Relaxed structures: Sc3In2N5

A uniaxial stress strained Sc3In2N5 along [001]. Positive strain is tensile. Indices refer to the conventional cell of the ordered crystal (C2/m). On the cubic axes of the simpler crystal in which Sc and In aren't told apart, [001] is of the type <111>. The atoms and the rest of the lattice relaxed, so that the only stress is the imposed one.

Sc3In2N5 (C2/m), -0.75% uniaxial strain along [001], relaxed in PBE (Quantum ESPRESSO):
{"group": "C2/m", "cell": {"a": 10.682, "b": 3.265, "c": 7.897, "beta": 119.13}, "sites": [["In", "4i", 0.2011, 0, 0.2978], ["N", "2a", 0, 0, 0], ["N", "4i", 0.0937, 0.5, 0.3996], ["N", "4i", 0.1941, 0, 0.8062], ["Sc", "2c", 0, 0, 0.5], ["Sc", "4i", 0.1001, 0.5, 0.9004]]}

Sc3In2N5 (C2/m), -1.5% uniaxial strain along [001], relaxed in PBE (Quantum ESPRESSO):
{"group": "C2/m", "cell": {"a": 10.676, "b": 3.269, "c": 7.837, "beta": 118.87}, "sites": [["In", "4i", 0.201, 0, 0.2979], ["N", "2a", 0, 0, 0], ["N", "4i", 0.0937, 0.5, 0.3994], ["N", "4i", 0.1941, 0, 0.8061], ["Sc", "2c", 0, 0, 0.5], ["Sc", "4i", 0.1002, 0.5, 0.9007]]}

Sc3In2N5 (C2/m), -2.25% uniaxial strain along [001], relaxed in PBE (Quantum ESPRESSO):
{"group": "C2/m", "cell": {"a": 10.671, "b": 3.273, "c": 7.778, "beta": 118.61}, "sites": [["In", "4i", 0.2009, 0, 0.2978], ["N", "2a", 0, 0, 0], ["N", "4i", 0.0936, 0.5, 0.3992], ["N", "4i", 0.1942, 0, 0.806], ["Sc", "2c", 0, 0, 0.5], ["Sc", "4i", 0.1005, 0.5, 0.901]]}

Sc3In2N5 (C2/m), -2.25% uniaxial strain along [001], other dimensions held, relaxed in PBE (Quantum ESPRESSO):
{"group": "C2/m", "cell": {"a": 10.63, "b": 3.261, "c": 7.778, "beta": 118.83}, "sites": [["In", "4i", 0.201, 0, 0.2978], ["N", "2a", 0, 0, 0], ["N", "4i", 0.0937, 0.5, 0.3994], ["N", "4i", 0.1941, 0, 0.8061], ["Sc", "2c", 0, 0, 0.5], ["Sc", "4i", 0.1003, 0.5, 0.9009]]}
